Relaxed structures: Cs3RbAg2Bi2

The amount of K in Cs3RbAg2Bi2 was varied, by putting it in place of one Cs atom (site 1 of 3) in cells of 48, 32 and 16 atoms. In each cell the atoms and the lattice relaxed.

Cs3RbAg2Bi2 (Pm), relaxed in HISS+SOC:
{"group": "Pm", "cell": {"a": 7.116, "b": 6.887, "c": 7.431, "beta": 106.41}, "sites": [["Ag", "2c", 0.5206, 0.2475, 0.1775], ["Bi", "1a", 0.7705, 0, 0.4338], ["Bi", "1b", 0.283, 0.5, 0.9167], ["Cs", "1a", 0.3414, 0, 0.6687], ["Cs", "1a", 0.9962, 0, 0.0004], ["Cs", "1b", 0.0466, 0.5, 0.346], ["Rb", "1b", 0.7039, 0.5, 0.6761]]}

K substituting for Cs (site 1 of 3) in Cs3RbAg2Bi2 (Pm), 5.56% K, relaxed in HSE06:
48
Lattice="9.2286 6.9256 -7.1296 9.2286 -6.9256 -7.1296 -3.0048 0 -14.1303" pbc="T T T"
Bi 15.956 0 -24.34
Ag 10.061 -1.701 -22.613
Ag 10.061 1.701 -22.613
Cs 6.291 0 -21.29
Cs 13.402 0 -21.279
Bi 11.172 -3.446 -20.733
Bi 11.172 3.446 -20.733
Rb 7.687 -3.46 -18.97
Rb 7.687 3.46 -18.97
Cs 10.224 0 -18.946
Cs 17.31 0 -18.906
Bi 6.69 0 -17.272
Bi 13.692 0 -17.122
Cs 4.554 -3.464 -16.628
Cs 11.635 -3.461 -16.65
Cs 4.554 3.464 -16.628
Cs 11.635 3.461 -16.65
Ag 7.945 -5.159 -15.429
Ag 0.811 -1.718 -15.449
Ag 7.965 -1.665 -15.433
Ag 15.067 -1.747 -15.449
Ag 0.811 1.718 -15.449
Ag 7.965 1.665 -15.433
Ag 15.067 1.747 -15.449
Ag 7.945 5.159 -15.429
Cs 4.195 0 -14.18
K 11.165 0 -14.228
Cs -2.958 0 -14.142
Bi 9.091 -3.413 -13.575
Bi 9.091 3.413 -13.575
Rb 12.804 -3.424 -12.047
Rb 12.804 3.424 -12.047
Cs 15.338 0 -11.93
Rb 5.579 -3.442 -11.822
Cs 1.015 0 -11.849
Cs 8.146 0 -11.781
Rb 5.579 3.442 -11.822
Bi 11.796 0 -10.302
Bi 4.566 0 -10.129
Cs 9.717 -3.457 -9.597
Cs 9.717 3.457 -9.597
Ag 5.875 -1.716 -8.362
Ag 5.875 1.716 -8.362
Cs 2.015 0 -7.077
Bi 7.114 -3.443 -6.555
Bi 7.114 3.443 -6.555
Cs 6.097 0 -4.785
Bi 2.551 0 -3.115

K substituting for Cs (site 1 of 3) in Cs3RbAg2Bi2 (Pm), 5.56% K, relaxed in PBEsol:
48
Lattice="9.0842 6.7618 -7.0172 9.0842 -6.7618 -7.0172 -2.8558 0 -13.7778" pbc="T T T"
Bi 15.751 0 -23.902
Ag 10.006 -1.618 -22.132
Ag 10.006 1.618 -22.132
Cs 13.238 0 -20.891
Bi 11.088 -3.368 -20.293
Bi 11.088 3.368 -20.293
Cs 10.11 0 -18.587
Cs 17.056 0 -18.633
Rb 7.672 -3.38 -18.534
Rb 7.672 3.38 -18.534
Bi 6.624 0 -16.957
Bi 13.514 0 -16.854
Cs 11.526 -3.385 -16.307
Cs 11.526 3.385 -16.307
Cs 4.597 -3.382 -16.221
Cs 4.597 3.382 -16.221
Ag 14.868 -1.709 -15.184
Ag 14.868 1.709 -15.184
Ag 7.895 -5.041 -15.123
Ag 0.895 -1.63 -15.08
Ag 7.922 -1.582 -15.115
Ag 0.895 1.63 -15.08
Ag 7.922 1.582 -15.115
Ag 7.895 5.041 -15.123
K 11.027 0 -13.986
Cs 4.176 0 -13.907
Bi 9.018 -3.324 -13.286
Bi 9.018 3.324 -13.286
Rb 12.63 -3.358 -11.779
Cs 15.069 0 -11.751
Rb 12.63 3.358 -11.779
Rb 5.565 -3.368 -11.555
Cs 1.042 0 -11.603
Cs 8.023 0 -11.576
Rb 5.565 3.368 -11.555
Bi 11.567 0 -10.171
Bi 4.508 0 -9.963
Cs 9.58 -3.375 -9.381
Cs 9.58 3.375 -9.381
Ag 5.81 -1.66 -8.194
Ag 5.81 1.66 -8.194
Cs 9.115 0 -7.079
Cs 2.004 0 -6.971
Bi 7.019 -3.356 -6.392
Bi 7.019 3.356 -6.392
Cs 5.967 0 -4.712
Bi 2.459 0 -3.104
Cs 0.001 0 -0.044

K substituting for Cs (site 1 of 3) in Cs3RbAg2Bi2 (Pm), 5.56% K, relaxed in r2SCAN:
48
Lattice="9.1557 6.8987 -7.1932 9.1557 -6.8987 -7.1932 -2.8586 0 -14.0979" pbc="T T T"
Bi 15.939 0 -24.461
Ag 10.129 -1.652 -22.688
Ag 10.129 1.652 -22.688
Cs 6.393 0 -21.36
Cs 13.405 0 -21.388
Bi 11.147 -3.432 -20.802
Bi 11.147 3.432 -20.802
Cs 10.231 0 -19.079
Cs 17.195 0 -19.06
Rb 7.709 -3.448 -18.939
Rb 7.709 3.448 -18.939
Bi 6.738 0 -17.347
Bi 13.619 0 -17.203
Cs 11.564 -3.451 -16.695
Cs 11.564 3.451 -16.695
Cs 4.609 -3.449 -16.615
Cs 4.609 3.449 -16.615
Ag 14.985 -1.763 -15.558
Ag 14.985 1.763 -15.558
Ag 7.946 -5.132 -15.47
Ag 0.946 -1.668 -15.455
Ag 7.979 -1.622 -15.467
Ag 7.979 1.622 -15.467
Ag 0.946 1.668 -15.455
Ag 7.946 5.132 -15.47
K 11.072 0 -14.315
Cs 4.277 0 -14.226
Bi 9.032 -3.387 -13.599
Bi 9.032 3.387 -13.599
Rb 12.719 -3.423 -12.1
Cs 15.231 0 -12.11
Rb 12.719 3.423 -12.1
Cs 1.09 0 -11.925
Rb 5.56 -3.437 -11.777
Cs 8.101 0 -11.834
Rb 5.56 3.437 -11.777
Bi 11.729 0 -10.439
Bi 4.555 0 -10.159
Cs 9.693 -3.441 -9.617
Cs 9.693 3.441 -9.617
Ag 5.86 -1.708 -8.399
Ag 5.86 1.708 -8.399
Cs 2.004 0 -7.128
Bi 7.084 -3.421 -6.588
Bi 7.084 3.421 -6.588
Cs 6.059 0 -4.887
Bi 2.546 0 -3.184
Cs 0.062 0 -0.053

K substituting for Cs (site 1 of 3) in Cs3RbAg2Bi2 (Pm), 5.56% K, relaxed in HISS+SOC:
48
Lattice="9.188 6.8689 -7.0863 9.188 -6.8689 -7.0863 -3.0602 0 -14.1333" pbc="T T T"
Bi 15.829 0 -24.263
Ag 9.951 -1.683 -22.548
Ag 9.951 1.683 -22.548
Cs 6.193 0 -21.239
Cs 13.294 0 -21.206
Bi 11.079 -3.42 -20.671
Bi 11.079 3.42 -20.671
Rb 7.596 -3.433 -18.943
Cs 10.143 0 -18.872
Rb 7.596 3.433 -18.943
Cs 17.221 0 -18.817
Bi 6.606 0 -17.236
Bi 13.611 0 -17.065
Cs 4.479 -3.436 -16.605
Cs 11.549 -3.435 -16.605
Cs 4.479 3.436 -16.605
Cs 11.549 3.435 -16.605
Ag 7.87 -5.118 -15.386
Ag 0.743 -1.697 -15.431
Ag 14.984 -1.733 -15.376
Ag 7.891 -1.649 -15.386
Ag 7.891 1.649 -15.386
Ag 0.743 1.697 -15.431
Ag 14.984 1.733 -15.376
Ag 7.87 5.118 -15.386
K 11.11 0 -14.164
Cs -3.016 0 -14.137
Cs 4.129 0 -14.147
Bi 9.032 -3.388 -13.528
Bi 9.032 3.388 -13.528
Rb 12.733 -3.4 -11.993
Rb 12.733 3.4 -11.993
Rb 5.522 -3.414 -11.813
Cs 0.971 0 -11.82
Cs 15.277 0 -11.84
Rb 5.522 3.414 -11.813
Cs 8.096 0 -11.726
Bi 11.731 0 -10.244
Bi 4.516 0 -10.109
Cs 9.655 -3.428 -9.558
Cs 9.655 3.428 -9.558
Ag 5.83 -1.701 -8.329
Ag 5.83 1.701 -8.329
Cs 1.988 0 -7.058
Bi 7.081 -3.415 -6.515
Bi 7.081 3.415 -6.515
Cs 6.075 0 -4.736
Bi 2.524 0 -3.106

K substituting for Cs (site 1 of 3) in Cs3RbAg2Bi2 (Pm), 8.33% K, relaxed in HSE06:
32
Lattice="5.1035 -6.9078 7.0546 -5.1035 -6.9078 -7.0546 9.1998 0 -7.0867" pbc="T T T"
Bi 4.567 -6.908 -10.13
Ag 5.868 -8.601 -8.336
Ag 5.868 -5.215 -8.336
Cs -5.04 -6.908 -7.06
Cs 2.027 -6.908 -7.112
Bi 7.097 -10.317 -6.512
Bi 7.097 -3.498 -6.512
Rb 3.544 -10.404 -4.929
Rb 3.544 -3.411 -4.929
Cs -1.1 -6.908 -4.752
Rb 10.642 -10.356 -4.729
Cs 6.083 -6.908 -4.719
Rb 10.642 -3.46 -4.729
Bi 2.518 -6.908 -3.157
Bi 9.533 -6.908 -2.852
Cs 7.473 -10.352 -2.467
Cs 0.471 -10.331 -2.47
Cs 0.471 -3.485 -2.47
Cs 7.473 -3.463 -2.467
Ag 3.812 -12.026 -1.306
Ag 3.811 -8.528 -1.29
Ag 3.811 -5.288 -1.29
Ag 3.812 -1.79 -1.306
Ag 10.915 -8.678 -1.216
Ag 10.915 -5.138 -1.216
Cs 0.106 -6.908 0.04
K 6.979 -6.908 -0.015
Bi 4.914 -10.274 0.579
Bi 4.914 -3.542 0.579
Cs 11.194 -6.908 2.257
Cs 3.978 -6.908 2.5
Bi 7.696 -6.908 3.978

K substituting for Cs (site 1 of 3) in Cs3RbAg2Bi2 (Pm), 8.33% K, relaxed in PBEsol:
32
Lattice="4.966 -6.7347 6.8847 -4.966 -6.7347 -6.8847 9.0401 0 -6.9793" pbc="T T T"
Bi 4.485 -6.735 -9.985
Ag 5.792 -8.354 -8.184
Ag 5.792 -5.115 -8.184
Cs 1.988 -6.735 -7.01
Bi 6.997 -10.044 -6.373
Bi 6.997 -3.425 -6.373
Rb 3.507 -10.13 -4.801
Rb 3.507 -3.34 -4.801
Cs -1.081 -6.735 -4.696
Cs 5.959 -6.735 -4.655
Rb 10.466 -10.09 -4.646
Rb 10.466 -3.379 -4.646
Bi 2.44 -6.735 -3.149
Bi 9.332 -6.735 -2.864
Cs 0.473 -10.072 -2.394
Cs 7.341 -10.105 -2.426
Cs 0.473 -3.397 -2.394
Cs 7.341 -3.365 -2.426
Ag 3.746 -11.7 -1.31
Ag 10.708 -8.474 -1.25
Ag 3.744 -8.281 -1.274
Ag 3.744 -5.188 -1.274
Ag 10.708 -4.996 -1.25
Ag 3.746 -1.769 -1.31
K 6.829 -6.735 -0.057
Cs 0.098 -6.735 0.017
Bi 4.828 -10.003 0.578
Bi 4.828 -3.466 0.578
Cs 10.93 -6.735 2.124
Cs 3.868 -6.735 2.425
Bi 7.5 -6.735 3.839
Cs 4.997 -6.735 6.843

K substituting for Cs (site 1 of 3) in Cs3RbAg2Bi2 (Pm), 8.33% K, relaxed in r2SCAN:
32
Lattice="5.0067 -6.8765 7.0052 -5.0067 -6.8765 -7.0052 9.1462 0 -7.1244" pbc="T T T"
Bi 4.57 -6.876 -10.154
Ag 5.873 -8.538 -8.35
Ag 5.873 -5.214 -8.35
Cs 2.009 -6.876 -7.161
Cs -4.937 -6.876 -7.047
Bi 7.083 -10.25 -6.525
Bi 7.083 -3.503 -6.525
Rb 3.536 -10.349 -4.91
Rb 3.536 -3.404 -4.91
Cs -1.08 -6.876 -4.796
Cs 6.055 -6.876 -4.785
Rb 10.548 -10.301 -4.702
Rb 10.548 -3.452 -4.702
Bi 2.505 -6.876 -3.228
Bi 9.437 -6.876 -2.873
Cs 7.392 -10.311 -2.481
Cs 7.392 -3.442 -2.481
Cs 0.502 -10.277 -2.439
Cs 0.502 -3.476 -2.439
Ag 3.788 -11.941 -1.341
Ag 10.821 -8.667 -1.282
Ag 3.789 -8.436 -1.315
Ag 3.789 -5.317 -1.315
Ag 10.821 -5.086 -1.282
Ag 3.788 -1.812 -1.341
K 6.861 -6.876 -0.054
Cs 0.145 -6.876 0.023
Bi 4.827 -10.196 0.567
Bi 4.827 -3.557 0.567
Cs 11.064 -6.876 2.1
Cs 3.905 -6.876 2.494
Bi 7.625 -6.876 3.901

K substituting for Cs (site 1 of 3) in Cs3RbAg2Bi2 (Pm), 8.33% K, relaxed in HISS+SOC:
32
Lattice="5.115 -6.8715 7.0258 -5.115 -6.8715 -7.0258 9.1899 0 -7.0356" pbc="T T T"
Bi 4.55 -6.872 -10.08
Ag 5.851 -8.563 -8.282
Ag 5.851 -5.18 -8.282
Cs 2.012 -6.872 -7.063
Cs -5.087 -6.872 -7.032
Bi 7.086 -10.271 -6.455
Bi 7.086 -3.472 -6.455
Rb 3.537 -10.345 -4.882
Rb 3.537 -3.398 -4.882
Rb 10.655 -10.302 -4.719
Cs -1.109 -6.872 -4.722
Cs 6.054 -6.872 -4.665
Rb 10.655 -3.441 -4.719
Bi 2.492 -6.872 -3.12
Bi 9.54 -6.872 -2.86
Cs 0.459 -10.284 -2.456
Cs 0.459 -3.459 -2.456
Cs 7.501 -10.302 -2.447
Cs 7.501 -3.441 -2.447
Ag 3.809 -11.964 -1.295
Ag 3.81 -8.492 -1.268
Ag 3.81 -5.252 -1.268
Ag 3.809 -1.779 -1.295
Ag 10.916 -8.625 -1.199
Ag 10.916 -5.118 -1.199
Cs 0.054 -6.872 0.035
K 7.002 -6.872 0
Bi 4.955 -10.232 0.583
Bi 4.955 -3.511 0.583
Cs 11.182 -6.872 2.291
Cs 3.98 -6.872 2.471
Bi 7.675 -6.872 3.966

K substituting for Cs (site 1 of 3) in Cs3RbAg2Bi2 (Pm), 16.7% K, relaxed in HSE06:
16
Lattice="-5.16 0 -6.9434 7.2068 6.8986 0.0054 7.2068 -6.8986 0.0054" pbc="T T T"
K 1.894 0 -6.931
Cs 9.259 0 -6.914
Bi -0.086 -3.348 -6.372
Bi -0.086 3.348 -6.372
Rb 3.571 -3.392 -4.768
Rb 3.571 3.392 -4.768
Cs 6.071 0 -4.642
Cs -1.178 0 -4.52
Bi 2.498 0 -3.079
Bi 9.64 0 -2.807
Cs 7.651 -3.433 -2.415
Cs 7.651 3.433 -2.415
Ag 3.859 -1.646 -1.276
Ag 3.859 1.646 -1.276
Ag 11.025 -1.809 -1.203
Ag 11.025 1.809 -1.203

K substituting for Cs (site 1 of 3) in Cs3RbAg2Bi2 (Pm), 16.7% K, relaxed in PBEsol:
16
Lattice="-5.0185 0 -6.7625 7.0638 6.7248 -0.0353 7.0638 -6.7248 -0.0353" pbc="T T T"
Bi -0.022 -3.257 -6.193
Bi -0.022 3.257 -6.193
Rb 3.548 -3.327 -4.645
Cs 5.957 0 -4.614
Rb 3.548 3.327 -4.645
Cs -1.158 0 -4.429
Bi 2.433 0 -3.063
Bi 9.446 0 -2.831
Cs 7.523 -3.354 -2.374
Cs 7.523 3.354 -2.374
Ag 10.824 -1.789 -1.259
Ag 3.799 -1.587 -1.266
Ag 3.799 1.587 -1.266
Ag 10.824 1.789 -1.259
K 6.894 0 -0.055
Cs 14.1 0 -0.09

K substituting for Cs (site 1 of 3) in Cs3RbAg2Bi2 (Pm), 16.7% K, relaxed in r2SCAN:
16
Lattice="-5.0895 0 -6.8644 7.159 6.8712 -0.0323 7.159 -6.8712 -0.0323" pbc="T T T"
Bi -0.048 -3.318 -6.312
Bi -0.048 3.318 -6.312
Rb 3.578 -3.391 -4.702
Cs 6.044 0 -4.694
Rb 3.578 3.391 -4.702
Cs -1.172 0 -4.49
Bi 2.489 0 -3.106
Bi 9.582 0 -2.832
Cs 7.633 -3.423 -2.409
Cs 7.633 3.423 -2.409
Ag 10.972 -1.822 -1.266
Ag 3.854 -1.608 -1.29
Ag 3.854 1.608 -1.29
Ag 10.972 1.822 -1.266
Cs 14.306 0 -0.078
K 6.963 0 -0.038

K substituting for Cs (site 1 of 3) in Cs3RbAg2Bi2 (Pm), 16.7% K, relaxed in HISS+SOC:
16
Lattice="-5.1785 0 -6.9705 7.1944 6.8447 0.0339 7.1944 -6.8447 0.0339" pbc="T T T"
K 1.878 0 -6.924
Cs 9.219 0 -6.877
Bi -0.107 -3.327 -6.375
Bi -0.107 3.327 -6.375
Rb 3.541 -3.37 -4.77
Rb 3.541 3.37 -4.77
Cs 6.054 0 -4.611
Cs -1.183 0 -4.518
Bi 2.482 0 -3.069
Bi 9.614 0 -2.781
Cs 7.617 -3.409 -2.4
Cs 7.617 3.409 -2.4
Ag 3.845 -1.636 -1.256
Ag 3.845 1.636 -1.256
Ag 10.995 -1.798 -1.161
Ag 10.995 1.798 -1.161
